Crystal record: AuAgSn2 (P21/m)

The starting structure is a calculated one from the Alexandria database (agm005629266).

We optimised the atoms and lattice with plane-wave PBEsol in our DFT code, keeping the symmetry. For comparison we relaxed it with the machine-learned potential PET-OMat-S and r2SCAN (our DFT code).

Computing times, on virtual CPUs of a shared AMD EPYC server
Method | k-points | One run
PBEsol (our DFT code) | 7×9×6 | 87 s on 1 CPU
r2SCAN (our DFT code) | 7×9×6 | 78 s on 1 CPU
r2SCAN (VASP) | 7×9×6 | not given
HSE06 (our DFT code) | 7×9×6 | 2.3 min on 12 CPUs
sX-LDA (VASP) | 6×8×6 | not given
PET-OMat-S | n/a | under 1 s on 1 CPU
One run is the wall time to compute the 8-atom cell from scratch, at fixed geometry with those k-points, plus any analysis of its bands, orbitals and charges, which differs between methods. sX-LDA (VASP) takes its exact exchange from every second k-point along each axis.

PBEsol: This metal's shear constants change too much with the k-mesh or smearing to give. The density of states is a broadened average over interpolated bands, and can be 20% or more from the value at the Fermi level itself.

Property | PBEsol | PET-OMat-S | r2SCAN
Formation energy (eV/atom) | −0.099 | −0.082 | 0.017
Volume per atom (Å³) | 21.44 | 22.69 | 22.24
Bulk modulus (GPa) | 83 | 65 | n/a
Density of states at E_F (states/eV per atom) | 0.41 | n/a | 0.40
Highest phonon at Γ (cm⁻¹) | 139 | 124 | 134

It has no band gap in PBEsol. It has none in HSE06 or sX-LDA either.

At 0 K, PBEsol finds no imaginary vibration at the zone centre, though PET-OMat-S finds a vibration that is very soft or unstable.

data_AuAgSn2
_symmetry_space_group_name_H-M 'P21/m'
_symmetry_Int_Tables_number 11
_cell_length_a 5.666
_cell_length_b 4.303
_cell_length_c 7.507
_cell_angle_alpha 90
_cell_angle_beta 110.46
_cell_angle_gamma 90
loop_
_atom_site_label
_atom_site_fract_x
_atom_site_fract_y
_atom_site_fract_z
Ag1 0.1803 0.75 0.2921
Sn1 0.292 0.25 0.0681
Sn2 0.2836 0.25 0.5755
Au1 0.8291 0.25 0.2085